Relaxed structures: In3Ga2AlP6

In In3Ga2AlP6, one Ga atom in 6 (site 1 of 2) was replaced by Si or Hg. All runs used one cell of 36 atoms, in which the atoms and the lattice relaxed.

In3Ga2AlP6 (P3m1), relaxed in PBE (VASP):
{"group": "P3m1", "cell": {"a": 4.051, "c": 19.906}, "sites": [["Al", "1b", "1/3", "2/3", 0.657], ["Ga", "1a", 0, 0, 0.5], ["Ga", "1c", "2/3", "1/3", 0.343], ["In", "1a", 0, 0, 0.9994], ["In", "1b", "1/3", "2/3", 0.1759], ["In", "1c", "2/3", "1/3", 0.8226], ["P", "1a", 0, 0, 0.3801], ["P", "1a", 0, 0, 0.8707], ["P", "1b", "1/3", "2/3", 0.0473], ["P", "1b", "1/3", "2/3", 0.5375], ["P", "1c", "2/3", "1/3", 0.2236], ["P", "1c", "2/3", "1/3", 0.6929]]}

Si substituting for Ga (site 1 of 2) in In3Ga2AlP6 (P3m1), 1 in 6, spin-polarized, relaxed in PBE (VASP):
{"group": "P31m", "cell": {"a": 7.039, "c": 19.761}, "sites": [["Al", "3c", 0, 0.6705, 0.3444], ["Ga", "2b", "1/3", "2/3", 0.5003], ["Ga", "3c", 0, 0.3356, 0.6542], ["In", "1a", 0, 0, 0.0004], ["In", "2b", "1/3", "2/3", 0.0001], ["In", "3c", 0, 0.3343, 0.178], ["In", "3c", 0, 0.6655, 0.8225], ["P", "1a", 0, 0, 0.1306], ["P", "1a", 0, 0, 0.6159], ["P", "2b", "1/3", "2/3", 0.1299], ["P", "2b", "1/3", "2/3", 0.6201], ["P", "3c", 0, 0.3316, 0.7747], ["P", "3c", 0, 0.3359, 0.3092], ["P", "3c", 0, 0.6666, 0.9523], ["P", "3c", 0, 0.6805, 0.4655], ["Si", "1a", 0, 0, 0.4999]]}

Hg substituting for Ga (site 1 of 2) in In3Ga2AlP6 (P3m1), 1 in 6, spin-polarized, relaxed in PBE (VASP):
{"group": "P31m", "cell": {"a": 7.044, "c": 19.94}, "sites": [["Al", "3c", 0, 0.6636, 0.3425], ["Ga", "2b", "1/3", "2/3", 0.4987], ["Ga", "3c", 0, 0.3329, 0.6575], ["Hg", "1a", 0, 0, 0.496], ["In", "1a", 0, 0, 0.0007], ["In", "2b", "1/3", "2/3", 0.0011], ["In", "3c", 0, 0.3325, 0.1773], ["In", "3c", 0, 0.6678, 0.8247], ["P", "1a", 0, 0, 0.1288], ["P", "1a", 0, 0, 0.6254], ["P", "2b", "1/3", "2/3", 0.1295], ["P", "2b", "1/3", "2/3", 0.6199], ["P", "3c", 0, 0.3312, 0.3062], ["P", "3c", 0, 0.3347, 0.7777], ["P", "3c", 0, 0.6482, 0.4611], ["P", "3c", 0, 0.6666, 0.9534]]}
